Trigonal LaAlP2 from first principles

LaAlP2 was built from ScAlP2 (P3m1; itself made from AlN by substitution) by replacing Sc by La.

PBEsol: plane-wave DFT (VASP), gave the structure
G0W0@PBE: many-body GW (VASP), at the PBEsol geometry
PET-OMAD-S: machine-learned potential, relaxed for itself

Computing times, on virtual CPUs of a shared server
Method | k-points | One run
PBEsol (VASP) | 8×8×5 | 95 s on 1 CPU
HSE06 (VASP) | 5×5×3 | 3.6 min on 4 CPUs
G0W0@PBE (VASP) | 4×4×2 | 7 min on 16 CPUs
PET-OMAD-S | n/a | under 1 s on 1 CPU
One run is the wall time to compute the 4-atom cell from scratch, at fixed geometry with those k-points, plus any analysis of its bands, orbitals and charges, which differs between methods.

A machine-learned potential finds that this structure, once disturbed, distorts and gains at least 158 meV per atom. The G0W0@PBE k-mesh misses a band edge, which was reached by a step of 0.36 eV along the PBEsol bands. The formation energy's elemental references include orthorhombic P.

Property | Method and value
Band gap (eV) | PBEsol gives 0.44, G0W0@PBE gives 1.09
Formation energy (eV/atom) | PBEsol gives −0.593, PET-OMAD-S gives −0.613
Volume per atom (Å³) | PBEsol gives 27.00, PET-OMAD-S gives 26.89
Harmonic-mean electron mass (m_e) | PBEsol gives 0.182
Harmonic-mean hole mass (m_e) | PBEsol gives 0.47
Highest TO phonon at Γ (cm⁻¹) | PBEsol gives 407, PET-OMAD-S gives 402

In PBEsol the gap is indirect; the valence edge is mainly P p. r2SCAN in the program GPAW has no result, as it didn't converge within the allowed steps.

At 0 K, PBEsol finds it unstable against strain, though local-orbital PBE in the program CP2K finds no imaginary vibration at the zone centre.

The crystal is trigonal (P3m1). Its primitive cell in extended XYZ format, in Å:
4
Lattice="4.1454 0 0 -2.0727 3.59 0 0 0 7.2559" pbc="T T T"
Al 2.073 1.197 0.044
P 0 0 6.629
P 2.073 1.197 2.395
La 0 0 3.702

La has 4 P at 2.73 to 2.93 Å; Al has 4 P at 2.35 to 2.49 Å.